Relaxed structures: Ag2LiSbTe4

In Ag2LiSbTe4, every Te atom was replaced by S or Se. Each began in the structure of Ag2LiSbTe4, and the atoms and the lattice relaxed within its symmetry.

Ag2LiSbTe4 (I-42m), relaxed in PBEsol (VASP):
{"group": "I-42m", "cell": {"a": 6.451, "c": 12.364}, "sites": [["Ag", "4d", 0, 0.5, 0.25], ["Li", "2a", 0, 0, 0], ["Sb", "2b", 0, 0, 0.5], ["Te", "8i", 0.2482, 0.2482, 0.3697]]}

Ag2LiSbTe4 (I-42m), relaxed in rMS-RPBEl (VASP):
{"group": "I-42m", "cell": {"a": 6.576, "c": 12.532}, "sites": [["Ag", "4d", 0, 0.5, 0.25], ["Li", "2a", 0, 0, 0], ["Sb", "2b", 0, 0, 0.5], ["Te", "8i", 0.2423, 0.2423, 0.3689]]}

Ag2LiSbTe4 (I-42m), relaxed in HSEsol (VASP):
{"group": "I-42m", "cell": {"a": 6.441, "c": 12.372}, "sites": [["Ag", "4d", 0, 0.5, 0.25], ["Li", "2a", 0, 0, 0], ["Sb", "2b", 0, 0, 0.5], ["Te", "8i", 0.2447, 0.2447, 0.3726]]}

Ag2LiSbTe4 (I-42m), relaxed in HSE06 (VASP):
{"group": "I-42m", "cell": {"a": 6.522, "c": 12.561}, "sites": [["Ag", "4d", 0, 0.5, 0.25], ["Li", "2a", 0, 0, 0], ["Sb", "2b", 0, 0, 0.5], ["Te", "8i", 0.2431, 0.2431, 0.374]]}

Ag2LiSbTe4 (I-42m), relaxed in WC (SIESTA):
{"group": "I-42m", "cell": {"a": 6.493, "c": 12.289}, "sites": [["Ag", "4d", 0, 0.5, 0.25], ["Li", "2a", 0, 0, 0], ["Sb", "2b", 0, 0, 0.5], ["Te", "8i", 0.2498, 0.2498, 0.8683]]}

Ag2LiSbS4 (I-42m), relaxed in HSEsol (VASP):
{"group": "I-42m", "cell": {"a": 5.697, "c": 11.307}, "sites": [["Ag", "4d", 0, 0.5, 0.25], ["Li", "2a", 0, 0, 0], ["S", "8i", 0.2395, 0.2395, 0.3824], ["Sb", "2b", 0, 0, 0.5]]}

Ag2LiSbS4 (I-42m), relaxed in HSE06 (VASP):
{"group": "I-42m", "cell": {"a": 5.75, "c": 11.54}, "sites": [["Ag", "4d", 0, 0.5, 0.25], ["Li", "2a", 0, 0, 0], ["S", "8i", 0.2381, 0.2381, 0.3842], ["Sb", "2b", 0, 0, 0.5]]}

Ag2LiSbS4 (I-42m), relaxed in WC (SIESTA):
{"group": "I-42m", "cell": {"a": 5.704, "c": 11.383}, "sites": [["Ag", "4d", 0, 0.5, 0.25], ["Li", "2a", 0, 0, 0], ["S", "8i", 0.2452, 0.2452, 0.3785], ["Sb", "2b", 0, 0, 0.5]]}

Ag2LiSbSe4 (I-42m), relaxed in r2SCAN (GPAW):
{"group": "I-42m", "cell": {"a": 6.044, "c": 11.939}, "sites": [["Ag", "4d", 0, 0.5, 0.25], ["Li", "2a", 0, 0, 0], ["Sb", "2b", 0, 0, 0.5], ["Se", "8i", 0.2413, 0.2413, 0.3793]]}

Ag2LiSbSe4 (I-42m), relaxed in rMS-RPBEl (VASP):
{"group": "I-42m", "cell": {"a": 6.132, "c": 11.957}, "sites": [["Ag", "4d", 0, 0.5, 0.25], ["Li", "2a", 0, 0, 0], ["Sb", "2b", 0, 0, 0.5], ["Se", "8i", 0.2392, 0.2392, 0.3766]]}

Ag2LiSbSe4 (I-42m), relaxed in HSEsol (VASP):
{"group": "I-42m", "cell": {"a": 5.991, "c": 11.725}, "sites": [["Ag", "4d", 0, 0.5, 0.25], ["Li", "2a", 0, 0, 0], ["Sb", "2b", 0, 0, 0.5], ["Se", "8i", 0.2417, 0.2417, 0.3791]]}

Ag2LiSbSe4 (I-42m), relaxed in HSE06 (VASP):
{"group": "I-42m", "cell": {"a": 6.052, "c": 11.963}, "sites": [["Ag", "4d", 0, 0.5, 0.25], ["Li", "2a", 0, 0, 0], ["Sb", "2b", 0, 0, 0.5], ["Se", "8i", 0.2402, 0.2402, 0.3807]]}

Ag2LiSbSe4 (I-42m), relaxed in WC (SIESTA):
{"group": "I-42m", "cell": {"a": 6.011, "c": 11.848}, "sites": [["Ag", "4d", 0, 0.5, 0.25], ["Li", "2a", 0, 0, 0], ["Sb", "2b", 0, 0, 0.5], ["Se", "8i", 0.2478, 0.2478, 0.3752]]}
